Relaxed structures: CaCuO2

Biaxial strain was applied to CaCuO2 in the (110) plane. Positive strain is tensile. The atoms and the rest of the lattice relaxed, so that the only stress is the imposed one.

CaCuO2 (P4/mmm), relaxed in optB86b-vdW (VASP):
{"group": "P4/mmm", "cell": {"a": 3.851, "c": 3.147}, "sites": [["Ca", "1a", 0, 0, 0], ["Cu", "1d", 0.5, 0.5, 0.5], ["O", "2e", 0, 0.5, 0.5]]}

CaCuO2 (P4/mmm), relaxed in MS2 (VASP):
{"group": "P4/mmm", "cell": {"a": 3.841, "c": 3.165}, "sites": [["Ca", "1a", 0, 0, 0], ["Cu", "1d", 0.5, 0.5, 0.5], ["O", "2e", 0, 0.5, 0.5]]}

CaCuO2 (P4/mmm), relaxed in MS-PBEl (VASP):
{"group": "P4/mmm", "cell": {"a": 3.876, "c": 3.223}, "sites": [["Ca", "1a", 0, 0, 0], ["Cu", "1d", 0.5, 0.5, 0.5], ["O", "2e", 0, 0.5, 0.5]]}

CaCuO2 (P4/mmm), -1.6% biaxial strain in the (110) plane, relaxed in r2SCAN (our DFT code):
{"group": "Cmmm", "cell": {"a": 5.334, "b": 5.457, "c": 3.113}, "sites": [["Ca", "2a", 0, 0, 0], ["Cu", "2c", 0, 0.5, 0.5], ["O", "4f", 0.25, 0.25, 0.5]]}

CaCuO2 (P4/mmm), -1.6% biaxial strain in the (110) plane, relaxed in PBEsol (our DFT code):
{"group": "Cmmm", "cell": {"a": 5.312, "b": 5.437, "c": 3.099}, "sites": [["Ca", "2a", 0, 0, 0], ["Cu", "2c", 0, 0.5, 0.5], ["O", "4f", 0.25, 0.25, 0.5]]}

CaCuO2 (P4/mmm), -1.6% biaxial strain in the (110) plane, relaxed in optB86b-vdW (VASP):
{"group": "Cmmm", "cell": {"a": 5.36, "b": 5.485, "c": 3.097}, "sites": [["Ca", "2a", 0, 0, 0], ["Cu", "2c", 0, 0.5, 0.5], ["O", "4f", 0.25, 0.25, 0.5]]}

CaCuO2 (P4/mmm), -1.6% biaxial strain in the (110) plane, relaxed in MS2 (VASP):
{"group": "Cmmm", "cell": {"a": 5.345, "b": 5.466, "c": 3.114}, "sites": [["Ca", "2a", 0, 0, 0], ["Cu", "2c", 0, 0.5, 0.5], ["O", "4f", 0.25, 0.25, 0.5]]}

CaCuO2 (P4/mmm), -1.6% biaxial strain in the (110) plane, relaxed in MS-PBEl (VASP):
{"group": "Cmmm", "cell": {"a": 5.395, "b": 5.516, "c": 3.172}, "sites": [["Ca", "2a", 0, 0, 0], ["Cu", "2c", 0, 0.5, 0.5], ["O", "4f", 0.25, 0.25, 0.5]]}

CaCuO2 (P4/mmm), -1.6% biaxial strain in the (110) plane, relaxed in WC (SIESTA):
{"group": "Cmmm", "cell": {"a": 5.343, "b": 5.468, "c": 3.09}, "sites": [["Ca", "2a", 0, 0, 0], ["Cu", "2c", 0, 0.5, 0.5], ["O", "4f", 0.25, 0.25, 0.5]]}

CaCuO2 (P4/mmm), -0.8% biaxial strain in the (110) plane, relaxed in r2SCAN (our DFT code):
{"group": "Cmmm", "cell": {"a": 5.378, "b": 5.439, "c": 3.139}, "sites": [["Ca", "2a", 0, 0, 0], ["Cu", "2c", 0, 0.5, 0.5], ["O", "4f", 0.25, 0.25, 0.5]]}

CaCuO2 (P4/mmm), -0.8% biaxial strain in the (110) plane, relaxed in PBEsol (our DFT code):
{"group": "Cmmm", "cell": {"a": 5.355, "b": 5.417, "c": 3.124}, "sites": [["Ca", "2a", 0, 0, 0], ["Cu", "2c", 0, 0.5, 0.5], ["O", "4f", 0.25, 0.25, 0.5]]}

CaCuO2 (P4/mmm), -0.8% biaxial strain in the (110) plane, relaxed in optB86b-vdW (VASP):
{"group": "Cmmm", "cell": {"a": 5.403, "b": 5.466, "c": 3.122}, "sites": [["Ca", "2a", 0, 0, 0], ["Cu", "2c", 0, 0.5, 0.5], ["O", "4f", 0.25, 0.25, 0.5]]}

CaCuO2 (P4/mmm), -0.8% biaxial strain in the (110) plane, relaxed in MS2 (VASP):
{"group": "Cmmm", "cell": {"a": 5.388, "b": 5.449, "c": 3.139}, "sites": [["Ca", "2a", 0, 0, 0], ["Cu", "2c", 0, 0.5, 0.5], ["O", "4f", 0.25, 0.25, 0.5]]}

CaCuO2 (P4/mmm), -0.8% biaxial strain in the (110) plane, relaxed in MS-PBEl (VASP):
{"group": "Cmmm", "cell": {"a": 5.438, "b": 5.498, "c": 3.198}, "sites": [["Ca", "2a", 0, 0, 0], ["Cu", "2c", 0, 0.5, 0.5], ["O", "4f", 0.25, 0.25, 0.5]]}

CaCuO2 (P4/mmm), -0.8% biaxial strain in the (110) plane, relaxed in WC (SIESTA):
{"group": "Cmmm", "cell": {"a": 5.386, "b": 5.449, "c": 3.115}, "sites": [["Ca", "2a", 0, 0, 0], ["Cu", "2c", 0, 0.5, 0.5], ["O", "4f", 0.25, 0.25, 0.5]]}

CaCuO2 (P4/mmm), +0.8% biaxial strain in the (110) plane, relaxed in r2SCAN (our DFT code):
{"group": "Cmmm", "cell": {"a": 5.404, "b": 5.465, "c": 3.189}, "sites": [["Ca", "2a", 0, 0, 0], ["Cu", "2c", 0, 0.5, 0.5], ["O", "4f", 0.25, 0.25, 0.5]]}

CaCuO2 (P4/mmm), +0.8% biaxial strain in the (110) plane, relaxed in PBEsol (our DFT code):
{"group": "Cmmm", "cell": {"a": 5.379, "b": 5.441, "c": 3.175}, "sites": [["Ca", "2a", 0, 0, 0], ["Cu", "2c", 0, 0.5, 0.5], ["O", "4f", 0.25, 0.25, 0.5]]}

CaCuO2 (P4/mmm), +0.8% biaxial strain in the (110) plane, relaxed in optB86b-vdW (VASP):
{"group": "Cmmm", "cell": {"a": 5.428, "b": 5.49, "c": 3.172}, "sites": [["Ca", "2a", 0, 0, 0], ["Cu", "2c", 0, 0.5, 0.5], ["O", "4f", 0.25, 0.25, 0.5]]}

CaCuO2 (P4/mmm), +0.8% biaxial strain in the (110) plane, relaxed in MS2 (VASP):
{"group": "Cmmm", "cell": {"a": 5.416, "b": 5.475, "c": 3.19}, "sites": [["Ca", "2a", 0, 0, 0], ["Cu", "2c", 0, 0.5, 0.5], ["O", "4f", 0.25, 0.25, 0.5]]}

CaCuO2 (P4/mmm), +0.8% biaxial strain in the (110) plane, relaxed in MS-PBEl (VASP):
{"group": "Cmmm", "cell": {"a": 5.466, "b": 5.526, "c": 3.249}, "sites": [["Ca", "2a", 0, 0, 0], ["Cu", "2c", 0, 0.5, 0.5], ["O", "4f", 0.25, 0.25, 0.5]]}

CaCuO2 (P4/mmm), +0.8% biaxial strain in the (110) plane, relaxed in WC (SIESTA):
{"group": "Cmmm", "cell": {"a": 5.412, "b": 5.473, "c": 3.165}, "sites": [["Ca", "2a", 0, 0, 0], ["Cu", "2c", 0, 0.5, 0.5], ["O", "4f", 0.25, 0.25, 0.5]]}

CaCuO2 (P4/mmm), +1.6% biaxial strain in the (110) plane, relaxed in r2SCAN (our DFT code):
{"group": "Cmmm", "cell": {"a": 5.387, "b": 5.508, "c": 3.215}, "sites": [["Ca", "2a", 0, 0, 0], ["Cu", "2c", 0, 0.5, 0.5], ["O", "4f", 0.25, 0.25, 0.5]]}

CaCuO2 (P4/mmm), +1.6% biaxial strain in the (110) plane, relaxed in PBEsol (our DFT code):
{"group": "Cmmm", "cell": {"a": 5.361, "b": 5.484, "c": 3.2}, "sites": [["Ca", "2a", 0, 0, 0], ["Cu", "2c", 0, 0.5, 0.5], ["O", "4f", 0.25, 0.25, 0.5]]}

CaCuO2 (P4/mmm), +1.6% biaxial strain in the (110) plane, relaxed in optB86b-vdW (VASP):
{"group": "Cmmm", "cell": {"a": 5.41, "b": 5.534, "c": 3.197}, "sites": [["Ca", "2a", 0, 0, 0], ["Cu", "2c", 0, 0.5, 0.5], ["O", "4f", 0.25, 0.25, 0.5]]}

CaCuO2 (P4/mmm), +1.6% biaxial strain in the (110) plane, relaxed in MS2 (VASP):
{"group": "Cmmm", "cell": {"a": 5.401, "b": 5.519, "c": 3.215}, "sites": [["Ca", "2a", 0, 0, 0], ["Cu", "2c", 0, 0.5, 0.5], ["O", "4f", 0.25, 0.25, 0.5]]}

CaCuO2 (P4/mmm), +1.6% biaxial strain in the (110) plane, relaxed in MS-PBEl (VASP):
{"group": "Cmmm", "cell": {"a": 5.451, "b": 5.57, "c": 3.275}, "sites": [["Ca", "2a", 0, 0, 0], ["Cu", "2c", 0, 0.5, 0.5], ["O", "4f", 0.25, 0.25, 0.5]]}

CaCuO2 (P4/mmm), +1.6% biaxial strain in the (110) plane, relaxed in WC (SIESTA):
{"group": "Cmmm", "cell": {"a": 5.394, "b": 5.517, "c": 3.19}, "sites": [["Ca", "2a", 0, 0, 0], ["Cu", "2c", 0, 0.5, 0.5], ["O", "4f", 0.25, 0.25, 0.5]]}

CaCuO2 (P4/mmm), +1.6% biaxial strain in the (110) plane, other dimensions held, relaxed in r2SCAN (our DFT code):
{"group": "Cmmm", "cell": {"a": 5.421, "b": 5.508, "c": 3.215}, "sites": [["Ca", "2a", 0, 0, 0], ["Cu", "2c", 0, 0.5, 0.5], ["O", "4f", 0.25, 0.25, 0.5]]}

CaCuO2 (P4/mmm), +1.6% biaxial strain in the (110) plane, other dimensions held, relaxed in PBEsol (our DFT code):
{"group": "Cmmm", "cell": {"a": 5.398, "b": 5.484, "c": 3.2}, "sites": [["Ca", "2a", 0, 0, 0], ["Cu", "2c", 0, 0.5, 0.5], ["O", "4f", 0.25, 0.25, 0.5]]}

CaCuO2 (P4/mmm), +1.6% biaxial strain in the (110) plane, other dimensions held, relaxed in optB86b-vdW (VASP):
{"group": "Cmmm", "cell": {"a": 5.447, "b": 5.534, "c": 3.197}, "sites": [["Ca", "2a", 0, 0, 0], ["Cu", "2c", 0, 0.5, 0.5], ["O", "4f", 0.25, 0.25, 0.5]]}

CaCuO2 (P4/mmm), +1.6% biaxial strain in the (110) plane, other dimensions held, relaxed in MS2 (VASP):
{"group": "Cmmm", "cell": {"a": 5.432, "b": 5.519, "c": 3.215}, "sites": [["Ca", "2a", 0, 0, 0], ["Cu", "2c", 0, 0.5, 0.5], ["O", "4f", 0.25, 0.25, 0.5]]}

CaCuO2 (P4/mmm), +1.6% biaxial strain in the (110) plane, other dimensions held, relaxed in MS-PBEl (VASP):
{"group": "Cmmm", "cell": {"a": 5.482, "b": 5.57, "c": 3.275}, "sites": [["Ca", "2a", 0, 0, 0], ["Cu", "2c", 0, 0.5, 0.5], ["O", "4f", 0.25, 0.25, 0.5]]}

CaCuO2 (P4/mmm), +1.6% biaxial strain in the (110) plane, other dimensions held, relaxed in WC (SIESTA):
{"group": "Cmmm", "cell": {"a": 5.43, "b": 5.517, "c": 3.19}, "sites": [["Ca", "2a", 0, 0, 0], ["Cu", "2c", 0, 0.5, 0.5], ["O", "4f", 0.25, 0.25, 0.5]]}
